Relaxed structures: PbSnO3

Biaxial strain was applied to PbSnO3 in the (001) plane. Positive strain is tensile. The atoms and the rest of the lattice relaxed, so that the only stress is the imposed one.

PbSnO3 (C2/m), -1.5% biaxial strain in the (001) plane, relaxed in r2SCAN+rVV10 (VASP):
{"group": "C2/m", "cell": {"a": 14.019, "b": 3.201, "c": 7.647, "beta": 119.57}, "sites": [["O", "4i", 0.0618, 0, 0.7325], ["O", "4i", 0.1693, 0.5, 0.5337], ["O", "4i", 0.2182, 0.5, 0.1062], ["Pb", "4i", 0.1137, 0, 0.2945], ["Sn", "4i", 0.1638, 0.5, 0.795]]}

PbSnO3 (C2/m), -1.5% biaxial strain in the (001) plane, relaxed in rev-vdW-DF2 (VASP):
{"group": "C2/m", "cell": {"a": 14.09, "b": 3.237, "c": 7.658, "beta": 118.19}, "sites": [["O", "4i", 0.0624, 0, 0.7407], ["O", "4i", 0.17, 0.5, 0.5364], ["O", "4i", 0.2188, 0.5, 0.1093], ["Pb", "4i", 0.117, 0, 0.2986], ["Sn", "4i", 0.1632, 0.5, 0.7984]]}

PbSnO3 (C2/m), -0.75% biaxial strain in the (001) plane, relaxed in r2SCAN+rVV10 (VASP):
{"group": "C2/m", "cell": {"a": 14.125, "b": 3.225, "c": 7.601, "beta": 119.52}, "sites": [["O", "4i", 0.0624, 0, 0.7354], ["O", "4i", 0.1682, 0.5, 0.5322], ["O", "4i", 0.2199, 0.5, 0.1085], ["Pb", "4i", 0.1133, 0, 0.2938], ["Sn", "4i", 0.1632, 0.5, 0.7956]]}

PbSnO3 (C2/m), -0.75% biaxial strain in the (001) plane, relaxed in rev-vdW-DF2 (VASP):
{"group": "C2/m", "cell": {"a": 14.198, "b": 3.261, "c": 7.617, "beta": 118.41}, "sites": [["O", "4i", 0.0627, 0, 0.742], ["O", "4i", 0.1691, 0.5, 0.5346], ["O", "4i", 0.2201, 0.5, 0.111], ["Pb", "4i", 0.1162, 0, 0.2972], ["Sn", "4i", 0.1627, 0.5, 0.7983]]}

PbSnO3 (C2/m), +0.75% biaxial strain in the (001) plane, relaxed in r2SCAN+rVV10 (VASP):
{"group": "C2/m", "cell": {"a": 14.336, "b": 3.274, "c": 7.517, "beta": 119.51}, "sites": [["O", "4i", 0.0637, 0, 0.741], ["O", "4i", 0.1648, 0.5, 0.5281], ["O", "4i", 0.223, 0.5, 0.113], ["Pb", "4i", 0.1112, 0, 0.2921], ["Sn", "4i", 0.1625, 0.5, 0.7967]]}

PbSnO3 (C2/m), +0.75% biaxial strain in the (001) plane, relaxed in rev-vdW-DF2 (VASP):
{"group": "C2/m", "cell": {"a": 14.412, "b": 3.311, "c": 7.538, "beta": 118.57}, "sites": [["O", "4i", 0.0639, 0, 0.7466], ["O", "4i", 0.1665, 0.5, 0.531], ["O", "4i", 0.223, 0.5, 0.115], ["Pb", "4i", 0.1146, 0, 0.2955], ["Sn", "4i", 0.1619, 0.5, 0.7991]]}

PbSnO3 (C2/m), +1.5% biaxial strain in the (001) plane, relaxed in r2SCAN+rVV10 (VASP):
{"group": "C2/m", "cell": {"a": 14.442, "b": 3.298, "c": 7.48, "beta": 119.5}, "sites": [["O", "4i", 0.0645, 0, 0.7442], ["O", "4i", 0.1622, 0.5, 0.5256], ["O", "4i", 0.2245, 0.5, 0.1152], ["Pb", "4i", 0.1096, 0, 0.2912], ["Sn", "4i", 0.1623, 0.5, 0.7976]]}

PbSnO3 (C2/m), +1.5% biaxial strain in the (001) plane, relaxed in rev-vdW-DF2 (VASP):
{"group": "C2/m", "cell": {"a": 14.519, "b": 3.335, "c": 7.502, "beta": 118.67}, "sites": [["O", "4i", 0.0645, 0, 0.7491], ["O", "4i", 0.1643, 0.5, 0.5286], ["O", "4i", 0.2244, 0.5, 0.1169], ["Pb", "4i", 0.1131, 0, 0.2944], ["Sn", "4i", 0.1617, 0.5, 0.7996]]}

PbSnO3 (C2/m), +1.5% biaxial strain in the (001) plane, other dimensions held, relaxed in r2SCAN+rVV10 (VASP):
{"group": "C2/m", "cell": {"a": 14.444, "b": 3.298, "c": 7.583, "beta": 119.86}, "sites": [["O", "4i", 0.0648, 0, 0.7415], ["O", "4i", 0.1629, 0.5, 0.5286], ["O", "4i", 0.2234, 0.5, 0.1121], ["Pb", "4i", 0.1093, 0, 0.296], ["Sn", "4i", 0.1634, 0.5, 0.798]]}

PbSnO3 (C2/m), +1.5% biaxial strain in the (001) plane, other dimensions held, relaxed in rev-vdW-DF2 (VASP):
{"group": "C2/m", "cell": {"a": 14.52, "b": 3.335, "c": 7.602, "beta": 118.83}, "sites": [["O", "4i", 0.0649, 0, 0.747], ["O", "4i", 0.165, 0.5, 0.5318], ["O", "4i", 0.2234, 0.5, 0.1142], ["Pb", "4i", 0.113, 0, 0.2997], ["Sn", "4i", 0.1628, 0.5, 0.8004]]}
